Relaxed structures: Fe3Pt

In Fe3Pt, every Pt atom was replaced by Ni or Pd. Each began in the structure of Fe3Pt, and the atoms and the lattice relaxed within its symmetry.

Fe3Ni (Pm-3m), held on the lattice of Fe3Pt, spin-polarized, relaxed in PBE (VASP):
{"group": "Pm-3m", "cell": {"a": 3.737}, "sites": [["Fe", "3c", 0, 0.5, 0.5], ["Ni", "1a", 0, 0, 0]]}
